Relaxed structures: TiSn2Se6

Sheets with different numbers of (001) layers were taken from layered TiSn2Se6, stacked as in the bulk. Indices refer to the conventional cell of the ordered crystal (C2/m). On the hexagonal axes of the simpler crystal in which Ti and Sn aren't told apart, (001) is of the type {0001}. Each sheet stands free in vacuum, and its atoms and in-plane lattice relaxed.

A sheet of TiSn2Se6 (C2/m), 2 layers, relaxed in PBE+D3(BJ) (VASP):
18
Lattice="3.7006 0 0 -1.8503 9.8608 0 0 0 22.0191" pbc="T T F"
Se 1.85 4.363 6.324
Se 0 0.923 6.532
Se 0 7.855 6.468
Sn 0 3.224 7.926
Sn 1.85 6.568 7.95
Ti 1.85 0.004 8.166
Se 1.85 2.115 9.586
Se 0 5.463 9.566
Se 1.85 8.837 9.598
Se 0 1.076 12.421
Se 0 7.798 12.433
Se 1.85 4.45 12.453
Ti 1.85 0.049 13.854
Sn 0 3.345 14.069
Sn 1.85 6.689 14.093
Se 1.85 8.99 15.487
Se 1.85 2.058 15.551
Se 0 5.55 15.695
